Relaxed structures: PtPdZn4

Films of PtPdZn4 with (100) faces were cut to different thicknesses. Each has the bulk's composition, and bare surfaces. Indices refer to the conventional cell of the ordered crystal (C2/m). The in-plane lattice was held at the bulk's, and all atoms relaxed.

The (100) surface of PtPdZn4 (C2/m), 4.1 Å film, relaxed in r2SCAN:
6
Lattice="3.6775 0 0 0 5.6048 0 0 0 15.6951" pbc="T T F"
Zn 0 0.006 6.58
Zn 0 2.816 6.58
Pt 1.839 1.411 7.848
Pd 1.839 4.213 7.848
Zn 0 0.006 9.115
Zn 0 2.816 9.115

The (100) surface of PtPdZn4 (C2/m), 4.1 Å film, relaxed in PBEsol:
6
Lattice="3.6715 0 0 0 5.563 0 0 0 15.6951" pbc="T T F"
Zn 0 0.005 6.582
Zn 0 2.796 6.582
Pt 1.836 1.4 7.848
Pd 1.836 4.182 7.848
Zn 0 0.005 9.113
Zn 0 2.796 9.113

The (100) surface of PtPdZn4 (C2/m), 8.1 Å film, relaxed in r2SCAN:
12
Lattice="3.6775 0 0 0 5.6048 0 0 0 19.7534" pbc="T T F"
Zn 0 0.018 6.599
Zn 0 2.792 6.596
Pt 1.839 1.403 7.822
Pd 1.839 4.209 7.792
Zn 0 0.007 9.229
Zn 0 2.818 9.227
Zn 1.839 1.423 10.524
Zn 1.839 4.217 10.527
Pt 0 0.027 11.931
Pd 0 2.826 11.961
Zn 1.839 1.413 13.155
Zn 1.839 4.243 13.157

The (100) surface of PtPdZn4 (C2/m), 8.1 Å film, relaxed in PBEsol:
12
Lattice="3.6715 0 0 0 5.563 0 0 0 19.7534" pbc="T T F"
Zn 0 0.016 6.611
Zn 0 2.776 6.61
Pt 1.836 1.394 7.836
Pd 1.836 4.179 7.808
Zn 0 0.007 9.23
Zn 0 2.798 9.229
Zn 1.836 1.413 10.523
Zn 1.836 4.185 10.524
Pt 0 0.025 11.917
Pd 0 2.804 11.946
Zn 1.836 1.404 13.142
Zn 1.836 4.207 13.144

The (100) surface of PtPdZn4 (C2/m), 16.2 Å film, relaxed in r2SCAN:
24
Lattice="3.6775 0 0 0 5.6048 0 0 0 27.8701" pbc="T T F"
Zn 0 0.031 6.558
Zn 0 2.799 6.554
Pd 1.839 4.217 7.742
Pt 1.839 1.414 7.789
Zn 0 0.009 9.183
Zn 0 2.827 9.175
Zn 1.839 1.42 10.519
Zn 1.839 4.221 10.533
Pt 0 0.02 11.881
Pd 0 2.825 11.886
Zn 1.839 1.421 13.229
Zn 1.839 4.229 13.251
Zn 0 0.023 14.619
Zn 0 2.832 14.641
Pd 1.839 1.428 15.985
Pt 1.839 4.232 15.989
Zn 0 0.031 17.337
Zn 0 2.832 17.351
Zn 1.839 1.425 18.695
Zn 1.839 4.243 18.688
Pd 0 0.035 20.128
Pt 0 2.838 20.081
Zn 1.839 1.454 21.316
Zn 1.839 4.222 21.312

The (100) surface of PtPdZn4 (C2/m), 16.2 Å film, relaxed in PBEsol:
24
Lattice="3.6715 0 0 0 5.563 0 0 0 27.8701" pbc="T T F"
Zn 0 0.029 6.594
Zn 0 2.783 6.591
Pt 1.836 1.406 7.824
Pd 1.836 4.188 7.782
Zn 0 0.01 9.207
Zn 0 2.807 9.203
Zn 1.836 1.411 10.54
Zn 1.836 4.189 10.549
Pt 0 0.02 11.893
Pd 0 2.804 11.897
Zn 1.836 1.411 13.238
Zn 1.836 4.197 13.255
Zn 0 0.024 14.615
Zn 0 2.809 14.632
Pd 1.836 1.417 15.973
Pt 1.836 4.201 15.977
Zn 0 0.031 17.321
Zn 0 2.809 17.33
Zn 1.836 1.413 18.668
Zn 1.836 4.21 18.663
Pt 0 2.815 20.046
Pd 0 0.032 20.088
Zn 1.836 1.437 21.279
Zn 1.836 4.191 21.276
